Relaxed structures: Ge2Ga2Te5

In Ge2Ga2Te5, every Te atom was replaced by S or Se. Each began in the structure of Ge2Ga2Te5, and the atoms and the lattice relaxed within its symmetry.

Ge2Ga2Te5 (P-3m1), unstable to distortion according to a learned potential, relaxed in rev-vdW-DF2 (Quantum ESPRESSO):
{"group": "P-3m1", "cell": {"a": 4.13, "c": 16.408}, "sites": [["Ga", "2c", 0, 0, 0.328], ["Ge", "2d", "1/3", "2/3", 0.8919], ["Te", "1a", 0, 0, 0], ["Te", "2d", "1/3", "2/3", 0.2086], ["Te", "2d", "1/3", "2/3", 0.5883]]}

Ge2Ga2S5 (P-3m1), unstable to distortion according to a learned potential, relaxed in rev-vdW-DF2 (Quantum ESPRESSO):
{"group": "P-3m1", "cell": {"a": 3.659, "c": 14.966}, "sites": [["Ga", "2c", 0, 0, 0.3268], ["Ge", "2d", "1/3", "2/3", 0.8918], ["S", "1a", 0, 0, 0], ["S", "2d", "1/3", "2/3", 0.2127], ["S", "2d", "1/3", "2/3", 0.5993]]}
